Relaxed structures: Al3B2As5

Films of Al3B2As5 with (100) faces were cut to different thicknesses. Each has the bulk's composition, and bare surfaces. Indices refer to the conventional cell of the ordered crystal (I-4m2). On the cubic axes of the simpler crystal in which B and Al aren't told apart, (100) is of the type {110}. The in-plane lattice was held at the bulk's, and all atoms relaxed.

The (100) surface of Al3B2As5 (I-4m2), 3.7 Å film, relaxed in r2SCAN:
20
Lattice="27.3111 0 0 0 3.7277 0 0 0 14.8557" pbc="T T F"
As 14.935 0 5.516
As 26.596 0 6.017
Al 16.025 1.864 6.503
As 9.904 0 6.626
As 4.093 0 6.721
B 7.927 0 6.746
As 7.005 1.864 6.685
B 5.064 1.864 6.857
Al 24.551 0 7.226
Al 27.283 1.864 7.345
Al 13.627 0 7.511
Al 10.896 1.864 7.629
B 18.72 0 7.998
As 17.749 1.864 8.135
B 21.582 1.864 8.109
As 20.66 0 8.171
As 23.56 1.864 8.23
Al 2.37 0 8.352
As 12.941 1.864 8.838
As 1.28 1.864 9.339

The (100) surface of Al3B2As5 (I-4m2), 3.7 Å film, relaxed in PBEsol:
20
Lattice="27.3118 0 0 0 3.7124 0 0 0 14.8557" pbc="T T F"
As 14.975 0 5.467
As 26.617 0 6.054
As 9.901 0 6.562
Al 16.004 1.856 6.557
As 4.091 0 6.668
B 7.922 0 6.736
As 7.001 1.856 6.706
B 5.053 1.856 6.839
Al 24.559 0 7.264
Al 13.607 0 7.426
Al 27.263 1.856 7.43
Al 10.903 1.856 7.592
B 18.709 0 8.016
B 21.578 1.856 8.12
As 20.657 0 8.15
As 17.747 1.856 8.188
Al 2.348 0 8.298
As 23.557 1.856 8.293
As 12.961 1.856 8.802
As 1.319 1.856 9.389

The (100) surface of Al3B2As5 (I-4m2), 5.6 Å film, relaxed in r2SCAN:
30
Lattice="27.3111 0 0 0 3.7277 0 0 0 16.7113" pbc="T T F"
As 14.867 0 6.1
As 25.992 0 6.089
As 4.657 0 6.238
As 8.97 0 6.358
Al 16.152 1.864 6.74
Al 27.295 1.864 6.744
Al 10.381 1.864 6.783
B 5.493 1.864 6.923
As 20.676 0 7.052
B 21.558 1.864 7.515
Al 3.368 0 8.356
B 8.155 0 8.356
Al 13.792 0 8.356
B 19.068 0 8.356
Al 24.956 0 8.356
As 1.796 1.864 8.356
As 6.94 1.864 8.356
As 12.231 1.864 8.356
As 18.006 1.864 8.356
As 23.408 1.864 8.356
B 21.558 1.864 9.196
As 20.676 0 9.659
B 5.493 1.864 9.789
Al 10.381 1.864 9.929
Al 16.152 1.864 9.971
Al 27.295 1.864 9.968
As 8.97 0 10.353
As 4.657 0 10.474
As 14.867 0 10.611
As 25.992 0 10.623

The (100) surface of Al3B2As5 (I-4m2), 5.6 Å film, relaxed in PBEsol:
30
Lattice="27.3118 0 0 0 3.7124 0 0 0 16.7113" pbc="T T F"
As 14.855 0 6.073
As 25.98 0 6.065
As 4.663 0 6.215
As 8.914 0 6.362
Al 10.357 1.856 6.832
Al 16.105 1.856 6.821
Al 27.296 1.856 6.779
B 5.475 1.856 6.935
As 20.691 0 7.056
B 21.571 1.856 7.51
Al 3.424 0 8.356
B 8.137 0 8.356
Al 13.873 0 8.356
B 19.083 0 8.356
Al 25.031 0 8.356
As 1.826 1.856 8.356
As 6.93 1.856 8.356
As 12.243 1.856 8.356
As 18.035 1.856 8.356
As 23.421 1.856 8.356
B 21.571 1.856 9.201
As 20.691 0 9.656
B 5.475 1.856 9.777
Al 10.357 1.856 9.879
Al 16.105 1.856 9.89
Al 27.296 1.856 9.932
As 8.914 0 10.349
As 4.663 0 10.496
As 14.855 0 10.639
As 25.98 0 10.646

The (100) surface of Al3B2As5 (I-4m2), 7.4 Å film, relaxed in r2SCAN:
40
Lattice="27.3111 0 0 0 3.7277 0 0 0 18.567" pbc="T T F"
As 15.137 0 5.888
As 25.775 0 6.153
As 4.629 0 6.4
As 8.897 0 6.472
As 20.626 0 6.582
Al 16.383 1.864 6.645
Al 10.281 1.864 6.935
Al 27.015 1.864 6.925
B 5.455 1.864 7.11
B 21.561 1.864 7.132
Al 13.875 0 7.984
As 12.34 1.864 8.177
As 18.212 1.864 8.226
Al 3.089 0 8.32
B 19.35 0 8.26
Al 24.611 0 8.307
B 8.04 0 8.428
As 1.56 1.864 8.465
As 6.878 1.864 8.545
As 23.054 1.864 8.48
As 20.533 0 10.022
As 9.398 0 10.087
As 15.215 0 10.102
B 21.695 1.864 10.139
Al 16.745 1.864 10.247
As 4.556 0 10.341
B 5.694 1.864 10.307
Al 10.955 1.864 10.259
As 25.995 0 10.39
Al 0.219 1.864 10.583
B 7.906 0 11.435
B 19.11 0 11.457
Al 13.36 0 11.642
Al 23.937 0 11.632
Al 2.728 0 11.922
As 6.97 1.864 11.985
As 22.552 1.864 12.095
As 18.284 1.864 12.167
As 12.119 1.864 12.414
As 1.482 1.864 12.679

The (100) surface of Al3B2As5 (I-4m2), 7.4 Å film, relaxed in PBEsol:
40
Lattice="27.3118 0 0 0 3.7124 0 0 0 18.567" pbc="T T F"
As 15.133 0 5.838
As 25.764 0 6.153
As 4.648 0 6.403
As 8.85 0 6.504
As 20.65 0 6.617
Al 16.365 1.856 6.665
Al 10.242 1.856 7.02
Al 26.994 1.856 6.993
B 5.454 1.856 7.129
B 21.568 1.856 7.167
Al 13.906 0 7.954
As 12.363 1.856 8.165
As 18.225 1.856 8.214
Al 3.115 0 8.33
B 19.336 0 8.251
Al 24.64 0 8.328
B 8.013 0 8.459
As 1.575 1.856 8.496
As 23.066 1.856 8.498
As 6.867 1.856 8.568
As 20.523 0 9.999
As 9.41 0 10.069
As 15.231 0 10.071
B 21.669 1.856 10.108
Al 10.984 1.856 10.239
Al 16.771 1.856 10.237
B 5.68 1.856 10.316
As 4.569 0 10.353
As 26.019 0 10.402
Al 0.25 1.856 10.613
B 7.912 0 11.4
B 19.11 0 11.438
Al 23.898 0 11.547
Al 13.338 0 11.574
Al 2.709 0 11.902
As 6.994 1.856 11.95
As 22.506 1.856 12.063
As 18.304 1.856 12.164
As 12.108 1.856 12.414
As 1.477 1.856 12.729
